Orthorhombic HfTiCu2Ge2 from first principles

HfTiCu2Ge2 was modelled from HfTiCu2Ge2 (I4mm; itself made from HfCuGe by substitution) by rearranging the Ti and Hf atoms into a pattern of space group Cmcm.

PBEsol: plane-wave DFT (VASP), gave the structure
PET-MAD-S 1.6: machine-learned potential, relaxed for itself

Computing times, on virtual CPUs of a shared server
Method | k-points | One run
PBEsol (VASP) | 7×7×7 | 2.4 min on 8 CPUs
r2SCAN (VASP) | 7×7×7 | 5 min on 12 CPUs
PET-MAD-S 1.6 | n/a | under 1 s on 1 CPU
One run is the wall time to compute the 12-atom cell from scratch, at fixed geometry with those k-points, plus any analysis of its bands, orbitals and charges, which differs between methods.

The density of states is a broadened average over interpolated bands, and can be 20% or more from the value at the Fermi level itself. The k-mesh alone can make changes of about 3% in the density of states, so its trend here is hardly resolved.

data_HfTiCu2Ge2
_symmetry_space_group_name_H-M 'Cmcm'
_symmetry_Int_Tables_number 63
_cell_length_a 5.209
_cell_length_b 13.229
_cell_length_c 5.207
_cell_angle_alpha 90
_cell_angle_beta 90
_cell_angle_gamma 90
loop_
_atom_site_label
_atom_site_fract_x
_atom_site_fract_y
_atom_site_fract_z
Ti1 0 0.0815 0.25
Hf1 0 0.4212 0.25
Cu1 0.25 0.25 0
Ge1 0 0.1178 0.75
Ge2 0 0.6234 0.25

Property | Method and value
Formation energy (eV/atom) | PBEsol gives −0.528, PET-MAD-S 1.6 gives −0.507
Volume per atom (Å³) | PBEsol gives 14.95, PET-MAD-S 1.6 gives 15.19
Bulk modulus (GPa) | PET-MAD-S 1.6 gives 134
Density of states within 0.4 eV of E_F (states/eV per atom) | PBEsol gives 0.37

It has no band gap in PBEsol, and the states at the Fermi level are mainly Ti d and Hf d.

At 0 K, PET-MAD-S 1.6 finds no imaginary vibration in a supercell of 48 atoms.